Relaxed structures: BaSi2

Hydrostatic pressure was applied to BaSi2. The atoms and the lattice relaxed at each pressure.

BaSi2 (P4332), relaxed in LDA (GPAW):
{"group": "P4_332", "cell": {"a": 6.629}, "sites": [["Ba", "4a", 0.125, 0.125, 0.125], ["Si", "8c", 0.0816, 0.5816, 0.9184]]}

BaSi2 (P4332), relaxed in vdW-DF3-opt2 (Quantum ESPRESSO):
{"group": "P4_332", "cell": {"a": 6.718}, "sites": [["Ba", "4a", 0.125, 0.125, 0.125], ["Si", "8c", 0.0811, 0.5811, 0.9189]]}

BaSi2 (P4332), at 1.5 GPa, relaxed in HSE06 (VASP):
{"group": "P4_332", "cell": {"a": 6.656}, "sites": [["Ba", "4a", 0.125, 0.125, 0.125], ["Si", "8c", 0.0817, 0.5817, 0.9183]]}

BaSi2 (P4332), at 1.5 GPa, relaxed in PBEsol (ABINIT):
{"group": "P4_332", "cell": {"a": 6.626}, "sites": [["Ba", "4a", 0.125, 0.125, 0.125], ["Si", "8c", 0.0817, 0.5817, 0.9183]]}

BaSi2 (P4332), at 1.5 GPa, relaxed in r2SCAN (VASP):
{"group": "P4_332", "cell": {"a": 6.68}, "sites": [["Ba", "4a", 0.125, 0.125, 0.125], ["Si", "8c", 0.0823, 0.5823, 0.9177]]}

BaSi2 (P4332), at 1.5 GPa, relaxed in LDA (GPAW):
{"group": "P4_332", "cell": {"a": 6.578}, "sites": [["Ba", "4a", 0.125, 0.125, 0.125], ["Si", "8c", 0.0814, 0.5814, 0.9186]]}

BaSi2 (P4332), at 1.5 GPa, relaxed in vdW-DF3-opt2 (Quantum ESPRESSO):
{"group": "P4_332", "cell": {"a": 6.661}, "sites": [["Ba", "4a", 0.125, 0.125, 0.125], ["Si", "8c", 0.0811, 0.5811, 0.9189]]}

BaSi2 (P4332), at 3 GPa, relaxed in HSE06 (VASP):
{"group": "P4_332", "cell": {"a": 6.607}, "sites": [["Ba", "4a", 0.125, 0.125, 0.125], ["Si", "8c", 0.0816, 0.5816, 0.9184]]}

BaSi2 (P4332), at 3 GPa, relaxed in PBEsol (ABINIT):
{"group": "P4_332", "cell": {"a": 6.577}, "sites": [["Ba", "4a", 0.125, 0.125, 0.125], ["Si", "8c", 0.0816, 0.5816, 0.9184]]}

BaSi2 (P4332), at 3 GPa, relaxed in r2SCAN (VASP):
{"group": "P4_332", "cell": {"a": 6.631}, "sites": [["Ba", "4a", 0.125, 0.125, 0.125], ["Si", "8c", 0.0821, 0.5821, 0.9179]]}

BaSi2 (P4332), at 3 GPa, relaxed in LDA (GPAW):
{"group": "P4_332", "cell": {"a": 6.532}, "sites": [["Ba", "4a", 0.125, 0.125, 0.125], ["Si", "8c", 0.0813, 0.5813, 0.9187]]}

BaSi2 (P4332), at 3 GPa, relaxed in vdW-DF3-opt2 (Quantum ESPRESSO):
{"group": "P4_332", "cell": {"a": 6.61}, "sites": [["Ba", "4a", 0.125, 0.125, 0.125], ["Si", "8c", 0.0811, 0.5811, 0.9189]]}

BaSi2 (P4332), at 4.5 GPa, relaxed in HSE06 (VASP):
{"group": "P4_332", "cell": {"a": 6.563}, "sites": [["Ba", "4a", 0.125, 0.125, 0.125], ["Si", "8c", 0.0816, 0.5816, 0.9184]]}

BaSi2 (P4332), at 4.5 GPa, relaxed in PBEsol (ABINIT):
{"group": "P4_332", "cell": {"a": 6.533}, "sites": [["Ba", "4a", 0.125, 0.125, 0.125], ["Si", "8c", 0.0814, 0.5814, 0.9186]]}

BaSi2 (P4332), at 4.5 GPa, relaxed in r2SCAN (VASP):
{"group": "P4_332", "cell": {"a": 6.585}, "sites": [["Ba", "4a", 0.125, 0.125, 0.125], ["Si", "8c", 0.0821, 0.5821, 0.9179]]}

BaSi2 (P4332), at 4.5 GPa, relaxed in LDA (GPAW):
{"group": "P4_332", "cell": {"a": 6.49}, "sites": [["Ba", "4a", 0.125, 0.125, 0.125], ["Si", "8c", 0.0812, 0.5812, 0.9188]]}

BaSi2 (P4332), at 4.5 GPa, relaxed in vdW-DF3-opt2 (Quantum ESPRESSO):
{"group": "P4_332", "cell": {"a": 6.564}, "sites": [["Ba", "4a", 0.125, 0.125, 0.125], ["Si", "8c", 0.0811, 0.5811, 0.9189]]}
